Relaxed structures: Ti3Ni4

In Ti3Ni4, one Ni atom in 16 (8-fold site) was replaced by Fe or Pt. All runs used one cell of 28 atoms, in which the atoms and the lattice relaxed.

Ti3Ni4 (R-3), relaxed in HSE06:
{"group": "R-3", "cell": {"a": 11.148, "c": 4.995}, "sites": [["Ni", "3a", 0, 0, 0], ["Ni", "3b", 0, 0, 0.5], ["Ni", "18f", 0.0525, 0.7866, 0.7059], ["Ti", "18f", 0.0422, 0.8227, 0.2168]]}

Ti3Ni4 (R-3), relaxed in HSE12s:
{"group": "R-3", "cell": {"a": 11.125, "c": 4.978}, "sites": [["Ni", "3a", 0, 0, 0], ["Ni", "3b", 0, 0, 0.5], ["Ni", "18f", 0.0525, 0.7862, 0.7062], ["Ti", "18f", 0.0419, 0.8229, 0.2178]]}

Fe substituting for Ni (8-fold site) in Ti3Ni4 (R-3), 1 in 16, relaxed in r2SCAN:
{"group": "R-3", "cell": {"a": 11.124, "c": 10.031}, "sites": [["Fe", "3a", 0, 0, 0], ["Ni", "3b", 0, 0, 0.5], ["Ni", "6c", 0, 0, 0.2517], ["Ni", "18f", 0.0499, 0.7854, 0.6449], ["Ni", "18f", 0.0535, 0.7919, 0.1461], ["Ti", "18f", 0.0412, 0.822, 0.3915], ["Ti", "18f", 0.0443, 0.8265, 0.8918]]}

Fe substituting for Ni (8-fold site) in Ti3Ni4 (R-3), 1 in 16, relaxed in PBEsol:
{"group": "R-3", "cell": {"a": 11.071, "c": 9.979}, "sites": [["Fe", "3a", 0, 0, 0], ["Ni", "3b", 0, 0, 0.5], ["Ni", "6c", 0, 0, 0.2518], ["Ni", "18f", 0.0508, 0.7861, 0.6455], ["Ni", "18f", 0.0536, 0.7913, 0.1468], ["Ti", "18f", 0.0418, 0.8222, 0.3919], ["Ti", "18f", 0.0445, 0.8271, 0.8923]]}

Fe substituting for Ni (8-fold site) in Ti3Ni4 (R-3), 1 in 16, relaxed in HSE06:
{"group": "R-3", "cell": {"a": 11.12, "c": 9.992}, "sites": [["Fe", "3a", 0, 0, 0], ["Ni", "3b", 0, 0, 0.5], ["Ni", "6c", 0, 0, 0.2511], ["Ni", "18f", 0.0483, 0.7829, 0.6442], ["Ni", "18f", 0.0536, 0.7925, 0.1452], ["Ti", "18f", 0.0399, 0.8212, 0.3918], ["Ti", "18f", 0.0441, 0.8256, 0.8921]]}

Fe substituting for Ni (8-fold site) in Ti3Ni4 (R-3), 1 in 16, relaxed in HSE12s:
{"group": "R-3", "cell": {"a": 11.116, "c": 9.937}, "sites": [["Fe", "3a", 0, 0, 0], ["Ni", "3b", 0, 0, 0.5], ["Ni", "6c", 0, 0, 0.2501], ["Ni", "18f", 0.047, 0.7816, 0.6432], ["Ni", "18f", 0.0537, 0.7933, 0.1437], ["Ti", "18f", 0.0392, 0.8218, 0.3907], ["Ti", "18f", 0.0442, 0.8241, 0.8911]]}

Pt substituting for Ni (8-fold site) in Ti3Ni4 (R-3), 1 in 16, relaxed in r2SCAN:
{"group": "R-3", "cell": {"a": 11.217, "c": 10.074}, "sites": [["Ni", "3b", 0, 0, 0.5], ["Ni", "6c", 0, 0, 0.2562], ["Ni", "18f", 0.051, 0.7862, 0.6458], ["Ni", "18f", 0.0551, 0.7895, 0.1458], ["Pt", "3a", 0, 0, 0], ["Ti", "18f", 0.0422, 0.8238, 0.3908], ["Ti", "18f", 0.0438, 0.8179, 0.8887]]}

Pt substituting for Ni (8-fold site) in Ti3Ni4 (R-3), 1 in 16, relaxed in PBEsol:
{"group": "R-3", "cell": {"a": 11.163, "c": 10.017}, "sites": [["Ni", "3b", 0, 0, 0.5], ["Ni", "6c", 0, 0, 0.2561], ["Ni", "18f", 0.0509, 0.7863, 0.6457], ["Ni", "18f", 0.0555, 0.7901, 0.1457], ["Pt", "3a", 0, 0, 0], ["Ti", "18f", 0.0424, 0.8239, 0.3909], ["Ti", "18f", 0.0443, 0.8183, 0.8887]]}

Pt substituting for Ni (8-fold site) in Ti3Ni4 (R-3), 1 in 16, relaxed in HSE06:
{"group": "R-3", "cell": {"a": 11.202, "c": 10.063}, "sites": [["Ni", "3b", 0, 0, 0.5], ["Ni", "6c", 0, 0, 0.2564], ["Ni", "18f", 0.0508, 0.7847, 0.6466], ["Ni", "18f", 0.0551, 0.7891, 0.1461], ["Pt", "3a", 0, 0, 0], ["Ti", "18f", 0.0415, 0.8231, 0.3918], ["Ti", "18f", 0.0434, 0.8174, 0.8897]]}

Pt substituting for Ni (8-fold site) in Ti3Ni4 (R-3), 1 in 16, relaxed in HSE12s:
{"group": "R-3", "cell": {"a": 11.179, "c": 10.032}, "sites": [["Ni", "3b", 0, 0, 0.5], ["Ni", "6c", 0, 0, 0.2565], ["Ni", "18f", 0.0508, 0.7844, 0.6465], ["Ni", "18f", 0.055, 0.7887, 0.1458], ["Pt", "3a", 0, 0, 0], ["Ti", "18f", 0.0413, 0.8233, 0.3914], ["Ti", "18f", 0.0431, 0.8174, 0.8892]]}
